Relaxed structures: CdGeBr6

In a sheet of CdGeBr6, every Cd atom was replaced by Mg, Zn or Hg. Each began in the structure of CdGeBr6, and the atoms and the in-plane lattice relaxed within its symmetry.

A sheet of CdGeBr6, relaxed in r2SCAN (VASP):
8
Lattice="6.7369 0 0 -3.3685 5.8343 0 0 0 15.9978" pbc="T T F"
Br 0.993 1.759 6.521
Br -2.341 4.095 6.521
Br 1.348 5.814 6.521
Ge 0 0 7.999
Cd 0 3.89 7.999
Br -0.993 1.759 9.477
Br 2.341 4.095 9.477
Br -1.348 5.814 9.477

A sheet of CdGeBr6, relaxed in LDA (GPAW):
8
Lattice="6.5069 0 0 -3.2534 5.6351 0 0 0 15.9978" pbc="T T F"
Br 4.513 0.016 6.53
Br 1.011 1.719 6.53
Br 4.237 3.9 6.53
Ge 0 0 7.999
Cd 0 3.757 7.999
Br 1.994 0.016 9.467
Br 5.496 1.719 9.467
Br 2.27 3.9 9.467

A sheet of MgGeBr6, relaxed in r2SCAN (VASP):
8
Lattice="6.5636 0 0 -3.2818 5.6843 0 0 0 15.8255" pbc="T T F"
Br 0.955 1.789 6.449
Br -2.21 3.963 6.449
Br 1.255 5.617 6.449
Ge 0 0 7.913
Mg 0 3.79 7.913
Br -0.955 1.789 9.376
Br 2.21 3.963 9.376
Br -1.255 5.617 9.376

A sheet of MgGeBr6, relaxed in PBEsol (VASP):
8
Lattice="6.5149 0 0 -3.2574 5.642 0 0 0 15.8255" pbc="T T F"
Br 0.956 1.778 6.448
Br -2.196 3.925 6.448
Br 1.239 5.581 6.448
Ge 0 0 7.913
Mg 0 3.761 7.913
Br -0.956 1.778 9.378
Br 2.196 3.925 9.378
Br -1.239 5.581 9.378

A sheet of MgGeBr6, relaxed in LDA (GPAW):
8
Lattice="6.376 0 0 -3.188 5.5218 0 0 0 15.8255" pbc="T T F"
Br 0.974 1.75 6.457
Br -2.159 3.804 6.457
Br 1.186 5.49 6.457
Ge 0 0 7.913
Mg 0 3.681 7.913
Br -0.974 1.75 9.369
Br 2.159 3.804 9.369
Br -1.186 5.49 9.369

A sheet of ZnGeBr6, relaxed in r2SCAN (VASP):
8
Lattice="6.4832 0 0 -3.2416 5.6146 0 0 0 15.8367" pbc="T T F"
Br 0.942 1.796 6.461
Br -2.157 3.9 6.461
Br 1.215 5.532 6.461
Ge 0 0 7.918
Zn 0 3.743 7.918
Br -0.942 1.796 9.376
Br 2.157 3.9 9.376
Br -1.215 5.532 9.376

A sheet of ZnGeBr6, relaxed in LDA (GPAW):
8
Lattice="6.2856 0 0 -3.1428 5.4435 0 0 0 15.8367" pbc="T T F"
Br 0.955 1.763 6.471
Br -2.094 3.735 6.471
Br 1.139 5.389 6.471
Ge 0 0 7.918
Zn 0 3.629 7.918
Br -0.955 1.763 9.366
Br 2.094 3.735 9.366
Br -1.139 5.389 9.366

A sheet of HgGeBr6, relaxed in r2SCAN (VASP):
8
Lattice="6.8008 0 0 -3.4004 5.8897 0 0 0 15.9946" pbc="T T F"
Br 1.004 1.748 6.515
Br -2.389 4.146 6.515
Br 1.385 5.886 6.515
Ge 0 0 7.997
Hg 0 3.926 7.997
Br -1.004 1.748 9.48
Br 2.389 4.146 9.48
Br -1.385 5.886 9.48

A sheet of HgGeBr6, relaxed in LDA (GPAW):
8
Lattice="6.5715 0 0 -3.2858 5.6911 0 0 0 15.9946" pbc="T T F"
Br 4.583 0.038 6.522
Br 1.027 1.703 6.522
Br 4.247 3.95 6.522
Ge 0 0 7.997
Hg 0 3.794 7.997
Br 1.988 0.038 9.473
Br 5.544 1.703 9.473
Br 2.325 3.95 9.473

A sheet of ZnGeBr6, held on the lattice of CdGeBr6, relaxed in r2SCAN (VASP):
8
Lattice="6.7368 0 0 -3.3684 5.8343 0 0 0 15.9978" pbc="T T F"
Br 0.907 1.852 6.557
Br -2.218 4.123 6.557
Br 1.311 5.694 6.557
Ge 0 0 7.999
Zn 0 3.89 7.999
Br -0.907 1.852 9.44
Br 2.218 4.123 9.44
Br -1.311 5.694 9.44

A sheet of ZnGeBr6, held on the lattice of CdGeBr6, relaxed in PBEsol (VASP):
8
Lattice="6.6721 0 0 -3.336 5.7782 0 0 0 15.9978" pbc="T T F"
Br 0.899 1.845 6.558
Br -2.188 4.077 6.558
Br 1.288 5.634 6.558
Ge 0 0 7.999
Zn 0 3.852 7.999
Br -0.899 1.845 9.44
Br 2.188 4.077 9.44
Br -1.288 5.634 9.44

A sheet of ZnGeBr6, held on the lattice of CdGeBr6, relaxed in LDA (GPAW):
8
Lattice="6.5055 0 0 -3.2528 5.6339 0 0 0 15.9978" pbc="T T F"
Br 0.918 1.815 6.57
Br -2.14 3.931 6.57
Br 1.222 5.522 6.57
Ge 0 0 7.999
Zn 0 3.756 7.999
Br -0.918 1.815 9.428
Br 2.14 3.931 9.428
Br -1.222 5.522 9.428
